Relaxed structures from a DFT study of Cu on Ge's site in Ge (Fd-3m)

They can include metastable forms, forms that only their symmetry keeps from distorting, and reference structures, such as a clean host or a free molecule. Many lattices were held, and may come from another functional.

A supercell with the defect (1 Cu and 63 Ge atoms, charge -3), relaxed in r2SCAN:
64
Lattice="0 0 11.3609 0 -11.3609 0 11.3609 0 0" pbc="T T T"
Cu 0.709 -10.65 0.708
Ge 6.39 -10.651 0.71
Ge 3.522 -7.838 0.655
Ge 0.71 -4.97 0.71
Ge 6.39 -4.97 0.709
Ge 9.259 -2.102 0.656
Ge 9.258 -7.837 0.762
Ge 3.523 -2.102 0.762
Ge 10.752 -9.333 2.026
Ge 2.027 -0.606 2.026
Ge 4.942 -9.234 2.126
Ge 2.127 -6.419 2.126
Ge 7.812 -6.391 2.116
Ge 4.969 -3.549 2.115
Ge 10.654 -3.522 2.126
Ge 7.838 -0.707 2.126
Ge 3.522 -10.704 3.522
Ge 9.259 -10.598 3.522
Ge 0.656 -7.838 3.521
Ge 6.389 -7.819 3.54
Ge 3.541 -4.972 3.54
Ge 9.239 -4.969 3.541
Ge 0.764 -2.102 3.522
Ge 6.391 -2.122 3.541
Ge 2.126 -9.234 4.942
Ge 10.655 -0.707 4.943
Ge 7.812 -9.244 4.968
Ge 4.965 -6.395 4.964
Ge 10.665 -6.392 4.968
Ge 2.116 -3.549 4.968
Ge 7.817 -3.544 4.964
Ge 4.969 -0.696 4.968
Ge 0.71 -10.65 6.39
Ge 6.39 -10.65 6.389
Ge 3.541 -7.819 6.388
Ge 9.24 -7.819 6.39
Ge 0.71 -4.97 6.389
Ge 6.391 -4.97 6.39
Ge 3.541 -2.122 6.39
Ge 9.239 -2.122 6.389
Ge 4.969 -9.244 7.811
Ge 10.655 -9.233 7.838
Ge 2.116 -6.391 7.811
Ge 7.817 -6.396 7.816
Ge 4.964 -3.544 7.816
Ge 10.665 -3.549 7.811
Ge 2.128 -0.707 7.837
Ge 7.811 -0.696 7.81
Ge 6.392 -7.819 9.238
Ge 3.541 -4.969 9.238
Ge 9.24 -4.972 9.239
Ge 6.39 -2.122 9.238
Ge 9.258 -10.703 9.257
Ge 3.523 -10.598 9.258
Ge 0.764 -7.837 9.258
Ge 0.657 -2.102 9.257
Ge 7.838 -9.234 10.654
Ge 4.97 -6.391 10.664
Ge 10.655 -6.418 10.653
Ge 2.127 -3.523 10.654
Ge 7.812 -3.549 10.664
Ge 4.943 -0.707 10.653
Ge 2.027 -9.333 10.752
Ge 10.752 -0.607 10.751

A supercell with the defect (1 Cu and 215 Ge atoms, charge -3), relaxed in r2SCAN:
216
Lattice="0 0 17.0413 0 -17.0413 0 17.0413 0 0" pbc="T T T"
Cu 0.711 -16.332 0.709
Ge 6.367 -16.332 0.709
Ge 12.096 -16.332 0.709
Ge 3.522 -13.521 0.655
Ge 9.231 -13.496 0.709
Ge 0.711 -10.676 0.709
Ge 6.395 -10.648 0.703
Ge 12.068 -10.648 0.715
Ge 3.547 -7.811 0.709
Ge 9.231 -7.811 0.709
Ge 14.916 -7.811 0.709
Ge 6.395 -4.975 0.715
Ge 12.068 -4.975 0.703
Ge 0.711 -4.947 0.709
Ge 9.231 -2.127 0.709
Ge 14.941 -2.102 0.655
Ge 14.941 -13.521 0.764
Ge 3.522 -2.102 0.764
Ge 16.432 -15.012 2.029
Ge 2.028 -0.608 2.029
Ge 4.93 -14.913 2.128
Ge 10.66 -14.914 2.127
Ge 2.127 -12.109 2.128
Ge 7.805 -12.074 2.131
Ge 13.492 -12.072 2.115
Ge 4.966 -9.235 2.131
Ge 10.647 -9.227 2.129
Ge 16.334 -9.24 2.127
Ge 2.126 -6.38 2.127
Ge 7.813 -6.393 2.129
Ge 13.494 -6.385 2.131
Ge 4.968 -3.548 2.115
Ge 10.655 -3.546 2.131
Ge 16.333 -3.51 2.128
Ge 7.8 -0.706 2.127
Ge 13.53 -0.707 2.128
Ge 3.522 -16.387 3.521
Ge 9.231 -16.332 3.545
Ge 14.941 -16.277 3.521
Ge 0.656 -13.521 3.521
Ge 6.376 -13.505 3.536
Ge 12.081 -13.492 3.55
Ge 3.537 -10.666 3.536
Ge 9.231 -10.654 3.548
Ge 14.912 -10.661 3.55
Ge 0.711 -7.811 3.545
Ge 6.388 -7.812 3.548
Ge 12.075 -7.811 3.548
Ge 3.551 -4.962 3.55
Ge 9.232 -4.968 3.548
Ge 14.925 -4.956 3.536
Ge 0.765 -2.102 3.521
Ge 6.382 -2.131 3.55
Ge 12.086 -2.117 3.536
Ge 2.127 -14.913 4.932
Ge 16.333 -0.707 4.932
Ge 7.805 -14.911 4.967
Ge 13.492 -14.926 4.969
Ge 4.963 -12.077 4.965
Ge 10.652 -12.074 4.967
Ge 16.346 -12.072 4.969
Ge 2.129 -9.235 4.967
Ge 7.808 -9.232 4.969
Ge 13.495 -9.232 4.967
Ge 4.965 -6.388 4.967
Ge 10.652 -6.387 4.969
Ge 16.331 -6.385 4.967
Ge 2.114 -3.548 4.969
Ge 7.808 -3.545 4.967
Ge 13.497 -3.543 4.965
Ge 4.968 -0.694 4.969
Ge 10.655 -0.709 4.967
Ge 0.711 -16.332 6.365
Ge 6.395 -16.338 6.394
Ge 12.068 -16.326 6.394
Ge 3.537 -13.505 6.375
Ge 9.231 -13.494 6.387
Ge 14.912 -13.492 6.381
Ge 6.386 -10.657 6.385
Ge 12.074 -10.654 6.387
Ge 0.705 -10.648 6.394
Ge 3.549 -7.812 6.387
Ge 9.231 -7.811 6.388
Ge 14.914 -7.811 6.387
Ge 0.717 -4.975 6.394
Ge 6.389 -4.968 6.387
Ge 12.077 -4.966 6.385
Ge 3.551 -2.131 6.381
Ge 9.232 -2.129 6.387
Ge 14.925 -2.117 6.375
Ge 4.966 -14.911 7.806
Ge 10.647 -14.912 7.815
Ge 16.334 -14.914 7.801
Ge 2.129 -12.074 7.806
Ge 7.808 -12.073 7.809
Ge 13.495 -12.074 7.809
Ge 4.967 -9.232 7.809
Ge 10.652 -9.232 7.81
Ge 16.333 -9.227 7.815
Ge 2.127 -6.393 7.815
Ge 7.808 -6.388 7.81
Ge 13.493 -6.387 7.809
Ge 4.965 -3.545 7.809
Ge 10.652 -3.547 7.809
Ge 16.331 -3.546 7.806
Ge 2.126 -0.706 7.801
Ge 7.813 -0.707 7.815
Ge 13.494 -0.709 7.806
Ge 3.547 -16.332 9.23
Ge 9.231 -16.332 9.23
Ge 14.916 -16.332 9.23
Ge 0.711 -13.496 9.23
Ge 6.388 -13.494 9.229
Ge 12.075 -13.494 9.231
Ge 3.549 -10.654 9.229
Ge 9.231 -10.654 9.23
Ge 14.914 -10.654 9.231
Ge 0.711 -7.811 9.23
Ge 6.389 -7.811 9.23
Ge 12.074 -7.811 9.23
Ge 3.549 -4.968 9.231
Ge 9.231 -4.969 9.23
Ge 14.914 -4.968 9.229
Ge 0.711 -2.127 9.23
Ge 6.388 -2.129 9.231
Ge 12.075 -2.129 9.229
Ge 7.813 -14.912 10.648
Ge 2.127 -9.227 10.648
Ge 16.333 -6.393 10.648
Ge 10.647 -0.707 10.648
Ge 2.126 -14.914 10.662
Ge 13.494 -14.911 10.656
Ge 4.965 -12.074 10.653
Ge 10.652 -12.073 10.654
Ge 16.331 -12.074 10.656
Ge 7.808 -9.232 10.653
Ge 13.493 -9.232 10.654
Ge 4.967 -6.387 10.654
Ge 10.652 -6.388 10.653
Ge 2.129 -3.546 10.656
Ge 7.808 -3.547 10.654
Ge 13.495 -3.545 10.653
Ge 4.966 -0.709 10.656
Ge 16.334 -0.706 10.662
Ge 0.711 -16.332 12.095
Ge 6.395 -16.326 12.066
Ge 12.068 -16.338 12.066
Ge 3.551 -13.492 12.08
Ge 9.232 -13.494 12.073
Ge 14.925 -13.505 12.085
Ge 6.389 -10.654 12.073
Ge 12.077 -10.657 12.075
Ge 0.717 -10.648 12.066
Ge 3.549 -7.811 12.073
Ge 9.231 -7.811 12.073
Ge 14.914 -7.812 12.073
Ge 0.705 -4.975 12.066
Ge 6.386 -4.966 12.075
Ge 12.074 -4.968 12.073
Ge 3.537 -2.117 12.085
Ge 9.231 -2.129 12.073
Ge 14.912 -2.131 12.08
Ge 4.968 -14.926 13.493
Ge 10.655 -14.911 13.495
Ge 16.333 -14.913 13.531
Ge 2.114 -12.072 13.493
Ge 7.808 -12.074 13.496
Ge 13.497 -12.077 13.498
Ge 4.965 -9.232 13.496
Ge 10.652 -9.232 13.494
Ge 16.331 -9.235 13.495
Ge 2.129 -6.385 13.495
Ge 7.808 -6.387 13.494
Ge 13.495 -6.388 13.496
Ge 4.963 -3.543 13.498
Ge 10.652 -3.545 13.496
Ge 16.346 -3.548 13.493
Ge 2.127 -0.707 13.531
Ge 7.805 -0.709 13.495
Ge 13.492 -0.694 13.493
Ge 14.941 -16.387 14.939
Ge 3.522 -16.277 14.939
Ge 9.231 -16.332 14.915
Ge 0.765 -13.521 14.939
Ge 6.382 -13.492 14.91
Ge 12.086 -13.505 14.924
Ge 3.551 -10.661 14.91
Ge 9.232 -10.654 14.913
Ge 14.925 -10.666 14.924
Ge 0.711 -7.811 14.915
Ge 6.388 -7.811 14.913
Ge 12.075 -7.812 14.913
Ge 3.537 -4.956 14.924
Ge 9.231 -4.968 14.913
Ge 14.912 -4.962 14.91
Ge 0.656 -2.102 14.939
Ge 6.376 -2.117 14.924
Ge 12.081 -2.131 14.91
Ge 7.8 -14.914 16.336
Ge 13.53 -14.913 16.335
Ge 4.968 -12.072 16.348
Ge 10.655 -12.074 16.332
Ge 16.333 -12.109 16.335
Ge 2.126 -9.24 16.336
Ge 7.813 -9.227 16.334
Ge 13.494 -9.235 16.332
Ge 4.966 -6.385 16.332
Ge 10.647 -6.393 16.334
Ge 16.334 -6.38 16.336
Ge 2.127 -3.51 16.335
Ge 7.805 -3.546 16.332
Ge 13.492 -3.548 16.348
Ge 4.93 -0.707 16.335
Ge 10.66 -0.706 16.336
Ge 2.028 -15.012 16.434
Ge 16.432 -0.608 16.434

A supercell with the defect (1 Cu and 63 Ge atoms, charge -3), relaxed in HSE06 with r2SCAN's correction to the forces for the k-mesh:
64
Lattice="0 0 11.3504 0 -11.3504 0 11.3504 0 0" pbc="T T T"
Cu 0.711 -10.643 0.707
Ge 6.386 -10.641 0.709
Ge 3.523 -7.829 0.654
Ge 0.71 -4.966 0.709
Ge 6.386 -4.967 0.708
Ge 9.248 -2.104 0.654
Ge 9.248 -7.828 0.763
Ge 3.524 -2.104 0.763
Ge 10.735 -9.315 2.035
Ge 2.032 -0.613 2.035
Ge 4.937 -9.225 2.126
Ge 2.124 -6.412 2.125
Ge 7.802 -6.383 2.117
Ge 4.966 -3.547 2.115
Ge 10.643 -3.518 2.126
Ge 7.831 -0.705 2.125
Ge 3.523 -10.696 3.521
Ge 9.248 -10.588 3.522
Ge 0.655 -7.828 3.522
Ge 6.383 -7.813 3.538
Ge 3.539 -4.968 3.537
Ge 9.231 -4.964 3.538
Ge 0.764 -2.104 3.521
Ge 6.387 -2.12 3.537
Ge 2.123 -9.225 4.938
Ge 10.644 -0.705 4.94
Ge 7.802 -9.234 4.967
Ge 4.959 -6.389 4.961
Ge 10.653 -6.382 4.968
Ge 2.114 -3.547 4.966
Ge 7.808 -3.54 4.961
Ge 4.966 -0.695 4.967
Ge 0.71 -10.642 6.384
Ge 6.386 -10.643 6.384
Ge 3.539 -7.813 6.382
Ge 9.231 -7.813 6.386
Ge 0.711 -4.967 6.384
Ge 6.385 -4.966 6.384
Ge 3.539 -2.121 6.384
Ge 9.231 -2.12 6.383
Ge 4.966 -9.235 7.803
Ge 10.644 -9.224 7.832
Ge 2.114 -6.384 7.804
Ge 7.808 -6.389 7.811
Ge 4.958 -3.54 7.811
Ge 10.654 -3.547 7.803
Ge 2.125 -0.705 7.831
Ge 7.802 -0.695 7.804
Ge 9.248 -10.695 9.246
Ge 3.524 -10.588 9.246
Ge 0.764 -7.829 9.247
Ge 6.386 -7.813 9.23
Ge 3.539 -4.966 9.23
Ge 9.232 -4.968 9.23
Ge 0.657 -2.105 9.245
Ge 6.384 -2.121 9.23
Ge 7.831 -9.224 10.646
Ge 10.644 -6.411 10.646
Ge 2.124 -3.519 10.645
Ge 4.938 -0.705 10.645
Ge 2.033 -9.315 10.736
Ge 4.966 -6.384 10.656
Ge 7.803 -3.547 10.656
Ge 10.734 -0.614 10.736

A supercell with the defect (1 Cu and 63 Ge atoms, charge -3), relaxed in PBEsol with r2SCAN's correction to the forces for the k-mesh:
64
Lattice="0 0 11.4023 0 -11.4023 0 11.4023 0 0" pbc="T T T"
Cu 0.713 -10.688 0.713
Ge 6.416 -10.69 0.712
Ge 3.534 -7.871 0.654
Ge 0.713 -4.989 0.712
Ge 6.415 -4.989 0.712
Ge 9.296 -2.108 0.654
Ge 9.294 -7.868 0.769
Ge 3.535 -2.109 0.767
Ge 10.796 -9.37 2.032
Ge 2.028 -0.603 2.028
Ge 4.958 -9.267 2.135
Ge 2.133 -6.444 2.135
Ge 7.839 -6.413 2.126
Ge 4.987 -3.561 2.125
Ge 10.692 -3.532 2.135
Ge 7.869 -0.708 2.135
Ge 3.535 -10.747 3.532
Ge 9.295 -10.634 3.534
Ge 0.656 -7.868 3.534
Ge 0.769 -2.108 3.532
Ge 6.413 -7.85 3.553
Ge 3.554 -4.991 3.552
Ge 9.275 -4.987 3.554
Ge 6.416 -2.129 3.553
Ge 2.133 -9.268 4.958
Ge 7.839 -9.277 4.989
Ge 4.98 -6.42 4.982
Ge 10.703 -6.413 4.99
Ge 2.123 -3.56 4.987
Ge 7.843 -3.556 4.984
Ge 4.987 -0.697 4.988
Ge 10.692 -0.709 4.961
Ge 0.713 -10.69 6.413
Ge 6.415 -10.691 6.413
Ge 3.553 -7.85 6.411
Ge 9.274 -7.849 6.415
Ge 0.715 -4.989 6.413
Ge 6.413 -4.99 6.412
Ge 3.555 -2.129 6.413
Ge 9.273 -2.13 6.412
Ge 4.986 -9.277 7.841
Ge 2.123 -6.415 7.842
Ge 7.843 -6.419 7.846
Ge 4.98 -3.557 7.846
Ge 10.702 -3.562 7.841
Ge 7.839 -0.697 7.843
Ge 10.692 -9.267 7.87
Ge 2.134 -0.708 7.869
Ge 9.296 -10.747 9.294
Ge 3.536 -10.635 9.292
Ge 0.77 -7.87 9.294
Ge 6.416 -7.849 9.273
Ge 3.555 -4.989 9.273
Ge 9.274 -4.991 9.273
Ge 0.658 -2.111 9.292
Ge 6.413 -2.131 9.272
Ge 7.869 -9.266 10.694
Ge 4.986 -6.414 10.706
Ge 10.692 -6.443 10.695
Ge 7.84 -3.561 10.705
Ge 2.133 -3.533 10.694
Ge 4.959 -0.708 10.694
Ge 2.029 -9.374 10.798
Ge 10.801 -0.603 10.798
